Relaxed structures: Pt2TlS3

In Pt2TlS3, one Tl atom in 6 was replaced by Cd or Pb. All runs used one cell of 36 atoms, in which the atoms and the lattice relaxed.

Cd substituting for Tl in Pt2TlS3 (P-3m1), 1 in 6, spin-polarized, relaxed in PBE (VASP):
{"group": "R3", "cell": {"a": 12.502, "c": 17.774}, "sites": [["Cd", "3a", 0, 0, 0.4606], ["Pt", "9b", 0.0001, 0.8347, 0.3405], ["Pt", "9b", 0.0003, 0.3325, 0.6659], ["Pt", "9b", 0.0004, 0.8326, 0], ["Pt", "9b", 0.1656, 0.165, 0.6619], ["S", "9b", 0.0003, 0.1605, 0.595], ["S", "9b", 0.0025, 0.5038, 0.7341], ["S", "9b", 0.0038, 0.5062, 0.3952], ["S", "9b", 0.1607, 0.0001, 0.2739], ["S", "9b", 0.1631, 0, 0.9355], ["S", "9b", 0.1669, 0.8276, 0.3981], ["Tl", "3a", 0, 0, 0.127], ["Tl", "3a", 0, 0, 0.7917], ["Tl", "9b", 0.0045, 0.6671, 0.8734]]}

Pb substituting for Tl in Pt2TlS3 (P-3m1), 1 in 6, relaxed in PBE (VASP):
{"group": "R3", "cell": {"a": 12.508, "c": 18.314}, "sites": [["Pb", "3a", 0, 0, 0.4472], ["Pt", "9b", 0.0003, 0.3343, 0.3335], ["Pt", "9b", 0.0004, 0.833, 0.9999], ["Pt", "9b", 0.1665, 0.6668, 0.3316], ["Pt", "9b", 0.1665, 0.667, 0.0041], ["S", "9b", 0.0002, 0.1616, 0.6016], ["S", "9b", 0.0002, 0.162, 0.2731], ["S", "9b", 0.0011, 0.5055, 0.3953], ["S", "9b", 0.0023, 0.504, 0.7317], ["S", "9b", 0.1627, 0.0005, 0.9372], ["S", "9b", 0.1645, 0.8279, 0.3975], ["Tl", "3a", 0, 0, 0.1246], ["Tl", "3a", 0, 0, 0.7909], ["Tl", "9b", 0.0011, 0.669, 0.8736]]}
